Computed properties of Al2B5N4Sb3 (R3m)

This crystal was built from Al2B5N4As3 (R3m; itself made from BN by substitution) by replacing As by Sb.

We optimised the atoms and lattice with plane-wave r2SCAN+rVV10 in VASP, keeping the symmetry. For comparison we relaxed it with rev-vdW-DF2 (VASP).

Computing times, on virtual CPUs of a shared Intel Xeon server
Method | k-points | One run
r2SCAN+rVV10 (VASP) | 13×13×13 | 5.8 min on 16 CPUs
rev-vdW-DF2 (VASP) | 13×13×13 | 4.9 min on 12 CPUs
One run is the wall time to compute the 14-atom cell from scratch, at fixed geometry with those k-points, plus any analysis of its bands, orbitals and charges, which differs between methods.

A machine-learned potential finds that this structure, once disturbed, distorts and gains at least 323 meV per atom. The density of states is a broadened average over interpolated bands, and can be 20% or more from the value at the Fermi level itself.

Method | Formation energy (eV/atom) | Volume per atom (Å³) | Density of states within 0.4 eV of E_F (states/eV per atom)
r2SCAN+rVV10 | 0.126 | 12.48 | 0.21
rev-vdW-DF2 | 0.115 | 12.57 | 0.25

It has no band gap in r2SCAN+rVV10.

In r2SCAN+rVV10 it is unstable against its elements.

data_Al2B5N4Sb3
_symmetry_space_group_name_H-M 'R3m'
_symmetry_Int_Tables_number 160
_cell_length_a 3.027
_cell_length_b 3.027
_cell_length_c 66.045
_cell_angle_alpha 90
_cell_angle_beta 90
_cell_angle_gamma 120
loop_
_atom_site_label
_atom_site_fract_x
_atom_site_fract_y
_atom_site_fract_z
B1 0 0 0.9684
B2 0 0 0.1562
B3 0 0 0.8541
B4 0 0 0.5742
B5 0 0 0.2712
N1 0 0 0.1338
N2 0 0 0.8314
N3 0 0 0.2481
N4 0 0 0.9456
Al1 0 0 0.7001
Al2 0 0 0.4561
Sb1 0 0 0.6555
Sb2 0 0 0.4157
Sb3 0 0 0.5395